Relaxed structures: Os

Hydrostatic pressure was applied to Os. The atoms and the lattice relaxed at each pressure.

Os (P63/mmc), relaxed in PBE (VASP):
{"group": "P6_3/mmc", "cell": {"a": 2.754, "c": 4.347}, "sites": [["Os", "2c", "1/3", "2/3", 0.25]]}

Os (P63/mmc), at 2 GPa, relaxed in PBE (VASP):
{"group": "P6_3/mmc", "cell": {"a": 2.749, "c": 4.34}, "sites": [["Os", "2c", "1/3", "2/3", 0.25]]}

Os (P63/mmc), at 2 GPa, relaxed in PBEsol (GPAW):
{"group": "P6_3/mmc", "cell": {"a": 2.72, "c": 4.299}, "sites": [["Os", "2c", "1/3", "2/3", 0.25]]}

Os (P63/mmc), at 4 GPa, relaxed in PBE (VASP):
{"group": "P6_3/mmc", "cell": {"a": 2.744, "c": 4.334}, "sites": [["Os", "2c", "1/3", "2/3", 0.25]]}

Os (P63/mmc), at 4 GPa, relaxed in PBEsol (GPAW):
{"group": "P6_3/mmc", "cell": {"a": 2.716, "c": 4.293}, "sites": [["Os", "2c", "1/3", "2/3", 0.25]]}

Os (P63/mmc), at 6 GPa, relaxed in PBE (VASP):
{"group": "P6_3/mmc", "cell": {"a": 2.74, "c": 4.328}, "sites": [["Os", "2c", "1/3", "2/3", 0.25]]}

Os (P63/mmc), at 6 GPa, relaxed in r2SCAN (VASP):
{"group": "P6_3/mmc", "cell": {"a": 2.727, "c": 4.305}, "sites": [["Os", "2c", "1/3", "2/3", 0.25]]}
